Relaxed structures: ScGa3O6

In ScGa3O6, every Ga atom was replaced by Al or In. Each began in the structure of ScGa3O6, and the atoms and the lattice relaxed within its symmetry.

ScGa3O6 (P-6m2), relaxed in PBEsol (VASP):
{"group": "P-6m2", "cell": {"a": 3.241, "c": 12.02}, "sites": [["Ga", "1d", "1/3", "2/3", 0.5], ["Ga", "2g", 0, 0, 0.2576], ["O", "1a", 0, 0, 0], ["O", "1b", 0, 0, 0.5], ["O", "2h", "1/3", "2/3", 0.3343], ["O", "2i", "2/3", "1/3", 0.1784], ["Sc", "1e", "2/3", "1/3", 0]]}

ScGa3O6 (P-6m2), relaxed in r2SCAN (VASP):
{"group": "P-6m2", "cell": {"a": 3.242, "c": 12.041}, "sites": [["Ga", "1d", "1/3", "2/3", 0.5], ["Ga", "2g", 0, 0, 0.258], ["O", "1a", 0, 0, 0], ["O", "1b", 0, 0, 0.5], ["O", "2h", "1/3", "2/3", 0.3346], ["O", "2i", "2/3", "1/3", 0.179], ["Sc", "1e", "2/3", "1/3", 0]]}

ScGa3O6 (P-6m2), relaxed in SCAN+rVV10 (VASP):
{"group": "P-6m2", "cell": {"a": 3.233, "c": 11.989}, "sites": [["Ga", "1d", "1/3", "2/3", 0.5], ["Ga", "2g", 0, 0, 0.2575], ["O", "1a", 0, 0, 0], ["O", "1b", 0, 0, 0.5], ["O", "2h", "1/3", "2/3", 0.3342], ["O", "2i", "2/3", "1/3", 0.1788], ["Sc", "1e", "2/3", "1/3", 0]]}

ScAl3O6 (P-6m2), unstable to distortion according to a learned potential, relaxed in PBEsol (VASP):
{"group": "P-6m2", "cell": {"a": 3.161, "c": 11.713}, "sites": [["Al", "1d", "1/3", "2/3", 0.5], ["Al", "2g", 0, 0, 0.2616], ["O", "1a", 0, 0, 0], ["O", "1b", 0, 0, 0.5], ["O", "2h", "1/3", "2/3", 0.3377], ["O", "2i", "2/3", "1/3", 0.1837], ["Sc", "1e", "2/3", "1/3", 0]]}

ScAl3O6 (P-6m2), unstable to distortion according to a learned potential, relaxed in r2SCAN (VASP):
{"group": "P-6m2", "cell": {"a": 3.155, "c": 11.739}, "sites": [["Al", "1d", "1/3", "2/3", 0.5], ["Al", "2g", 0, 0, 0.2622], ["O", "1a", 0, 0, 0], ["O", "1b", 0, 0, 0.5], ["O", "2h", "1/3", "2/3", 0.3383], ["O", "2i", "2/3", "1/3", 0.1844], ["Sc", "1e", "2/3", "1/3", 0]]}

ScAl3O6 (P-6m2), unstable to distortion according to a learned potential, relaxed in SCAN+rVV10 (VASP):
{"group": "P-6m2", "cell": {"a": 3.148, "c": 11.696}, "sites": [["Al", "1d", "1/3", "2/3", 0.5], ["Al", "2g", 0, 0, 0.262], ["O", "1a", 0, 0, 0], ["O", "1b", 0, 0, 0.5], ["O", "2h", "1/3", "2/3", 0.3381], ["O", "2i", "2/3", "1/3", 0.1843], ["Sc", "1e", "2/3", "1/3", 0]]}

ScIn3O6 (P-6m2), relaxed in PBEsol (VASP):
{"group": "P-6m2", "cell": {"a": 3.478, "c": 12.532}, "sites": [["In", "1d", "1/3", "2/3", 0.5], ["In", "2g", 0, 0, 0.2479], ["O", "1a", 0, 0, 0], ["O", "1b", 0, 0, 0.5], ["O", "2h", "1/3", "2/3", 0.3267], ["O", "2i", "2/3", "1/3", 0.1676], ["Sc", "1e", "2/3", "1/3", 0]]}

ScIn3O6 (P-6m2), relaxed in r2SCAN (VASP):
{"group": "P-6m2", "cell": {"a": 3.484, "c": 12.56}, "sites": [["In", "1d", "1/3", "2/3", 0.5], ["In", "2g", 0, 0, 0.248], ["O", "1a", 0, 0, 0], ["O", "1b", 0, 0, 0.5], ["O", "2h", "1/3", "2/3", 0.3269], ["O", "2i", "2/3", "1/3", 0.168], ["Sc", "1e", "2/3", "1/3", 0]]}

ScIn3O6 (P-6m2), relaxed in SCAN+rVV10 (VASP):
{"group": "P-6m2", "cell": {"a": 3.474, "c": 12.498}, "sites": [["In", "1d", "1/3", "2/3", 0.5], ["In", "2g", 0, 0, 0.2483], ["O", "1a", 0, 0, 0], ["O", "1b", 0, 0, 0.5], ["O", "2h", "1/3", "2/3", 0.327], ["O", "2i", "2/3", "1/3", 0.1682], ["Sc", "1e", "2/3", "1/3", 0]]}

ScAl3O6 (P-6m2), held on the lattice of ScGa3O6, relaxed in HSE06 (VASP):
{"group": "P-6m2", "cell": {"a": 3.235, "c": 12.037}, "sites": [["Al", "1d", "1/3", "2/3", 0.5], ["Al", "2g", 0, 0, 0.2634], ["O", "1a", 0, 0, 0], ["O", "1b", 0, 0, 0.5], ["O", "2h", "1/3", "2/3", 0.339], ["O", "2i", "2/3", "1/3", 0.1856], ["Sc", "1e", "2/3", "1/3", 0]]}

ScAl3O6 (P-6m2), held on the lattice of ScGa3O6, relaxed in PBEsol (VASP):
{"group": "P-6m2", "cell": {"a": 3.241, "c": 12.02}, "sites": [["Al", "1d", "1/3", "2/3", 0.5], ["Al", "2g", 0, 0, 0.2626], ["O", "1a", 0, 0, 0], ["O", "1b", 0, 0, 0.5], ["O", "2h", "1/3", "2/3", 0.3384], ["O", "2i", "2/3", "1/3", 0.1846], ["Sc", "1e", "2/3", "1/3", 0]]}

ScAl3O6 (P-6m2), held on the lattice of ScGa3O6, relaxed in r2SCAN (VASP):
{"group": "P-6m2", "cell": {"a": 3.242, "c": 12.041}, "sites": [["Al", "1d", "1/3", "2/3", 0.5], ["Al", "2g", 0, 0, 0.2633], ["O", "1a", 0, 0, 0], ["O", "1b", 0, 0, 0.5], ["O", "2h", "1/3", "2/3", 0.339], ["O", "2i", "2/3", "1/3", 0.1856], ["Sc", "1e", "2/3", "1/3", 0]]}

ScAl3O6 (P-6m2), held on the lattice of ScGa3O6, relaxed in SCAN+rVV10 (VASP):
{"group": "P-6m2", "cell": {"a": 3.233, "c": 11.99}, "sites": [["Al", "1d", "1/3", "2/3", 0.5], ["Al", "2g", 0, 0, 0.263], ["O", "1a", 0, 0, 0], ["O", "1b", 0, 0, 0.5], ["O", "2h", "1/3", "2/3", 0.3387], ["O", "2i", "2/3", "1/3", 0.1854], ["Sc", "1e", "2/3", "1/3", 0]]}
